Relaxed structures: Ru3GaAl2

Films of Ru3GaAl2 with (010) faces were cut to different thicknesses. Each has the bulk's composition, and bare surfaces. Indices refer to the conventional cell of the ordered crystal (Cmmm). On the cubic axes of the simpler crystal in which Al and Ga aren't told apart, (010) is of the type {110}. The in-plane lattice was held at the bulk's, and all atoms relaxed.

Ru3GaAl2 (Cmmm), relaxed in PBEsol:
{"group": "Cmmm", "cell": {"a": 4.212, "b": 12.647, "c": 2.981}, "sites": [["Al", "4j", 0, 0.1686, 0.5], ["Ga", "2c", 0, 0.5, 0.5], ["Ru", "2a", 0, 0, 0], ["Ru", "4i", 0, 0.3345, 0]]}

Ru3GaAl2 (Cmmm), relaxed in r2SCAN+SOC:
{"group": "Cmmm", "cell": {"a": 4.222, "b": 12.679, "c": 2.988}, "sites": [["Al", "4j", 0, 0.1686, 0.5], ["Ga", "2c", 0, 0.5, 0.5], ["Ru", "2a", 0, 0, 0], ["Ru", "4i", 0, 0.3343, 0]]}

The (010) surface of Ru3GaAl2 (Cmmm), 6.3 Å film, relaxed in r2SCAN:
6
Lattice="2.9882 0 0 0 4.2214 0 0 0 17.2651" pbc="T T F"
Al 1.494 2.111 6.535
Ru 0 0 6.551
Ga 1.494 0 8.633
Ru 0 2.111 8.633
Ru 0 0 10.714
Al 1.494 2.111 10.73

The (010) surface of Ru3GaAl2 (Cmmm), 6.3 Å film, relaxed in PBEsol:
6
Lattice="2.9806 0 0 0 4.2117 0 0 0 17.2651" pbc="T T F"
Al 1.49 2.106 6.512
Ru 0 0 6.576
Ga 1.49 0 8.633
Ru 0 2.106 8.633
Ru 0 0 10.689
Al 1.49 2.106 10.753

The (010) surface of Ru3GaAl2 (Cmmm), 6.3 Å film, relaxed in r2SCAN+SOC:
6
Lattice="2.9882 0 0 0 4.2223 0 0 0 17.2651" pbc="T T F"
Al 1.494 2.111 6.534
Ru 0 0 6.552
Ga 1.494 0 8.633
Ru 0 2.111 8.633
Ru 0 0 10.714
Al 1.494 2.111 10.732

The (010) surface of Ru3GaAl2 (Cmmm), 12.6 Å film, relaxed in r2SCAN:
12
Lattice="2.9882 0 0 0 4.2214 0 0 0 23.5897" pbc="T T F"
Ru 0 0 6.537
Al 1.494 2.111 6.527
Ga 1.494 0 8.618
Ru 0 2.111 8.647
Ru 0 0 10.72
Al 1.494 2.111 10.764
Al 1.494 0 12.825
Ru 0 2.111 12.87
Ru 0 0 14.943
Ga 1.494 2.111 14.972
Al 1.494 0 17.063
Ru 0 2.111 17.052

The (010) surface of Ru3GaAl2 (Cmmm), 12.6 Å film, relaxed in PBEsol:
12
Lattice="2.9806 0 0 0 4.2117 0 0 0 23.5897" pbc="T T F"
Al 1.49 2.106 6.507
Ru 0 0 6.574
Ga 1.49 0 8.64
Ru 0 2.106 8.648
Ru 0 0 10.728
Al 1.49 2.106 10.759
Al 1.49 0 12.831
Ru 0 2.106 12.862
Ru 0 0 14.942
Ga 1.49 2.106 14.95
Ru 0 2.106 17.016
Al 1.49 0 17.083

The (010) surface of Ru3GaAl2 (Cmmm), 12.6 Å film, relaxed in r2SCAN+SOC:
12
Lattice="2.9882 0 0 0 4.2223 0 0 0 23.5897" pbc="T T F"
Ru 0 0 6.539
Al 1.494 2.111 6.523
Ga 1.494 0 8.619
Ru 0 2.111 8.645
Ru 0 0 10.72
Al 1.494 2.111 10.764
Al 1.494 0 12.826
Ru 0 2.111 12.869
Ru 0 0 14.945
Ga 1.494 2.111 14.97
Al 1.494 0 17.066
Ru 0 2.111 17.05

The (010) surface of Ru3GaAl2 (Cmmm), 19.0 Å film, relaxed in r2SCAN:
18
Lattice="2.9882 0 0 0 4.2214 0 0 0 29.9144" pbc="T T F"
Ru 0 0 6.531
Al 1.494 2.111 6.522
Ga 1.494 0 8.611
Ru 0 2.111 8.642
Ru 0 0 10.712
Al 1.494 2.111 10.761
Al 1.494 0 12.815
Ru 0 2.111 12.861
Ru 0 0 14.957
Ga 1.494 2.111 14.957
Al 1.494 0 17.099
Ru 0 2.111 17.053
Ru 0 0 19.202
Al 1.494 2.111 19.153
Ga 1.494 0 21.303
Ru 0 2.111 21.272
Ru 0 0 23.384
Al 1.494 2.111 23.392

The (010) surface of Ru3GaAl2 (Cmmm), 19.0 Å film, relaxed in PBEsol:
18
Lattice="2.9806 0 0 0 4.2117 0 0 0 29.9144" pbc="T T F"
Al 1.49 2.106 6.508
Ru 0 0 6.576
Ga 1.49 0 8.641
Ru 0 2.106 8.65
Ru 0 0 10.727
Al 1.49 2.106 10.765
Al 1.49 0 12.826
Ru 0 2.106 12.864
Ru 0 0 14.957
Ga 1.49 2.106 14.957
Al 1.49 0 17.088
Ru 0 2.106 17.05
Al 1.49 2.106 19.15
Ru 0 0 19.187
Ga 1.49 0 21.273
Ru 0 2.106 21.265
Ru 0 0 23.338
Al 1.49 2.106 23.406

The (010) surface of Ru3GaAl2 (Cmmm), 19.0 Å film, relaxed in r2SCAN+SOC:
18
Lattice="2.9882 0 0 0 4.2223 0 0 0 29.9144" pbc="T T F"
Ru 0 0 6.532
Al 1.494 2.111 6.519
Ga 1.494 0 8.612
Ru 0 2.111 8.641
Ru 0 0 10.712
Al 1.494 2.111 10.76
Al 1.494 0 12.815
Ru 0 2.111 12.861
Ru 0 0 14.957
Ga 1.494 2.111 14.957
Al 1.494 0 17.099
Ru 0 2.111 17.054
Ru 0 0 19.202
Al 1.494 2.111 19.154
Ga 1.494 0 21.302
Ru 0 2.111 21.274
Ru 0 0 23.382
Al 1.494 2.111 23.396
